Relaxed structures: TaSTe

Sheets with different numbers of (0001) layers were taken from layered TaSTe, stacked as in the bulk. Indices refer to the conventional cell of the ordered crystal (R3m). Each sheet stands free in vacuum, and its atoms and in-plane lattice relaxed.

A sheet of TaSTe (R3m), 1 layer, relaxed in r2SCAN+D3(BJ):
3
Lattice="3.5077 0 0 -1.7539 3.0378 0 0 0 16.4065" pbc="T T F"
S 1.754 1.013 6.532
Ta 0 0 7.942
Te 1.754 1.013 9.872

A sheet of TaSTe (R3m), 1 layer, relaxed in rVV10:
3
Lattice="3.5509 0 0 -1.7755 3.0752 0 0 0 16.4065" pbc="T T F"
S 1.775 1.025 6.508
Ta 0 0 7.935
Te 1.775 1.025 9.902

A sheet of TaSTe (R3m), 2 layers, relaxed in r2SCAN+D3(BJ):
6
Lattice="3.5017 0 0 -1.7509 3.0326 0 0 0 23.0103" pbc="T T F"
S 1.751 1.011 6.539
Ta 0 0 7.954
Te 1.751 1.011 9.887
S 0 2.022 13.121
Ta 1.751 1.011 14.538
Te 0 2.022 16.464

A sheet of TaSTe (R3m), 2 layers, relaxed in rVV10:
6
Lattice="3.5478 0 0 -1.7739 3.0725 0 0 0 23.0103" pbc="T T F"
S 1.774 1.024 6.498
Ta 0 0 7.929
Te 1.774 1.024 9.901
S 0 2.048 13.114
Ta 1.774 1.024 14.55
Te 0 2.048 16.512

A sheet of TaSTe (R3m), 4 layers, relaxed in r2SCAN+D3(BJ):
12
Lattice="3.4989 0 0 -1.7494 3.0301 0 0 0 36.2179" pbc="T T F"
S 1.749 1.01 6.563
Ta 0 0 7.979
Te 1.749 1.01 9.913
S 0 2.02 13.144
Ta 1.749 1.01 14.564
Te 0 2.02 16.492
S 0 0 19.722
Ta 0 2.02 21.141
Te 0 0 23.07
S 1.749 1.01 26.301
Ta 0 0 27.719
Te 1.749 1.01 29.645

A sheet of TaSTe (R3m), 4 layers, relaxed in rVV10:
12
Lattice="3.5465 0 0 -1.7733 3.0714 0 0 0 36.2179" pbc="T T F"
S 1.773 1.024 6.488
Ta 0 0 7.92
Te 1.773 1.024 9.893
S 0 2.048 13.102
Ta 1.773 1.024 14.541
Te 0 2.048 16.507
S 0 0 19.713
Ta 0 2.048 21.152
Te 0 0 23.119
S 1.773 1.024 26.327
Ta 0 0 27.764
Te 1.773 1.024 29.727
